Pd2PSb2Br (P21)

The starting structure is that of PdSbSe (P2_13), with Se replaced by equal parts of P and Br in one ordered arrangement.

How was it computed?
r2SCAN: meta-GGA DFT (VASP), gave the structure
PBEsol: plane-wave DFT (VASP), relaxed for itself
PET-OMat-S: machine-learned potential, relaxed for itself

Computing times, on virtual CPUs of a shared Intel Xeon server
Method | k-points | One run
r2SCAN (VASP) | 6×6×6 | not given
r2SCAN (GPAW) | 6×6×6 | 19 min on 8 CPUs
PBEsol (VASP) | 6×6×6 | not given
LAK (VASP) | 6×6×6 | not given
PET-OMat-S | n/a | under 1 s on 1 CPU
One run is the wall time to compute the 12-atom cell from scratch, at fixed geometry with those k-points, plus any analysis of its bands, orbitals and charges, which differs between methods.

The formation energy's elemental references include the Br2 molecule and orthorhombic P. The density of states is a broadened average over interpolated bands, and can be 20% or more from the value at the Fermi level itself.

Where are the atoms?
The crystal is monoclinic (P21). Its primitive cell in fractional coordinates:
a, b, c = 6.419, 6.345, 6.356 Å; α, β, γ = 90°, 96.65°, 90°
P 0.1325 0.636 0.5975
P 0.8675 0.136 0.4025
Br 0.3824 0.3562 0.0989
Br 0.6176 0.8562 0.9011
Pd 0.7683 0.249 0.0218
Pd 0.2287 0.2717 0.5011
Pd 0.2317 0.749 0.9782
Pd 0.7713 0.7717 0.4989
Sb 0.9204 0.6082 0.1701
Sb 0.3582 0.8789 0.3887
Sb 0.0796 0.1082 0.8299
Sb 0.6418 0.3789 0.6113

What does the calculation predict?
Formation energy (eV/atom): r2SCAN gives −0.325, PBEsol gives −0.346, PET-OMat-S gives −0.297
Volume per atom (Å³): r2SCAN gives 21.42, PBEsol gives 20.63, PET-OMat-S gives 21.69
Bulk modulus (GPa): PET-OMat-S gives 81
Density of states within 0.4 eV of E_F (states/eV per atom): r2SCAN gives 0.31, PBEsol gives 0.34

It has no band gap in r2SCAN. Local-orbital vdW-DF in the program SIESTA disagrees on the volume per atom, giving 23.53 Å³.

What is known of its stability?
At 0 K, PET-OMat-S finds no imaginary vibration at the zone centre.